Relaxed structures: Li2ClBr

Films of Li2ClBr with (110) faces were cut to different thicknesses. Each has the bulk's composition, and bare surfaces. Indices refer to the conventional cell of the ordered crystal (P4/mmm). On the cubic axes of the simpler crystal in which Cl and Br aren't told apart, (110) is of the type {100}. The in-plane lattice was held at the bulk's, and all atoms relaxed.

The (110) surface of Li2ClBr (P4/mmm), 5.3 Å film, relaxed in PBE (GPAW):
8
Lattice="5.3273 0 0 0 5.3469 0 0 0 15.6731" pbc="T T F"
Br 2.664 2.673 6.312
Cl 0 0 6.529
Li 2.664 0 6.724
Li 0 2.673 6.756
Li 0 0 8.917
Li 2.664 2.673 8.949
Cl 0 2.673 9.144
Br 2.664 0 9.362

The (110) surface of Li2ClBr (P4/mmm), 10.7 Å film, relaxed in PBE (GPAW):
16
Lattice="5.3273 0 0 0 5.3469 0 0 0 21.0193" pbc="T T F"
Br 2.664 2.673 6.288
Cl 0 0 6.552
Li 2.664 0 6.584
Li 0 2.673 6.741
Li 0 0 9.041
Li 2.664 2.673 9.04
Br 2.664 0 9.19
Cl 0 2.673 9.161
Br 2.664 2.673 11.83
Cl 0 0 11.858
Li 2.664 0 11.979
Li 0 2.673 11.978
Li 0 0 14.278
Li 2.664 2.673 14.435
Cl 0 2.673 14.467
Br 2.664 0 14.731

The (110) surface of Li2ClBr (P4/mmm), 16.0 Å film, relaxed in PBE (GPAW):
24
Lattice="5.3273 0 0 0 5.3469 0 0 0 26.3656" pbc="T T F"
Br 2.664 2.673 6.286
Cl 0 0 6.56
Li 2.664 0 6.567
Li 0 2.673 6.745
Li 0 0 9.072
Li 2.664 2.673 9.053
Br 2.664 0 9.169
Cl 0 2.673 9.169
Br 2.664 2.673 11.819
Cl 0 0 11.863
Li 2.664 0 11.866
Li 0 2.673 11.933
Li 0 0 14.432
Br 2.664 0 14.546
Cl 0 2.673 14.503
Li 2.664 2.673 14.5
Cl 0 0 17.197
Br 2.664 2.673 17.196
Li 2.664 0 17.313
Li 0 2.673 17.293
Li 0 0 19.62
Cl 0 2.673 19.806
Li 2.664 2.673 19.799
Br 2.664 0 20.08

The (110) surface of Li2ClBr (P4/mmm), 21.4 Å film, relaxed in PBE (GPAW):
32
Lattice="5.3273 0 0 0 5.3469 0 0 0 31.7118" pbc="T T F"
Br 2.664 2.673 6.29
Cl 0 0 6.565
Li 2.664 0 6.568
Li 0 2.673 6.75
Li 0 0 9.084
Li 2.664 2.673 9.055
Br 2.664 0 9.169
Cl 0 2.673 9.173
Br 2.664 2.673 11.821
Cl 0 0 11.863
Li 2.664 0 11.853
Li 0 2.673 11.927
Li 0 0 14.475
Br 2.664 0 14.524
Cl 0 2.673 14.512
Li 2.664 2.673 14.505
Cl 0 0 17.2
Li 2.664 0 17.207
Li 0 2.673 17.237
Br 2.664 2.673 17.188
Li 0 0 19.785
Cl 0 2.673 19.849
Br 2.664 0 19.891
Li 2.664 2.673 19.859
Cl 0 0 22.539
Br 2.664 2.673 22.543
Li 0 2.673 22.628
Li 2.664 0 22.657
Li 0 0 24.962
Cl 0 2.673 25.146
Li 2.664 2.673 25.144
Br 2.664 0 25.422
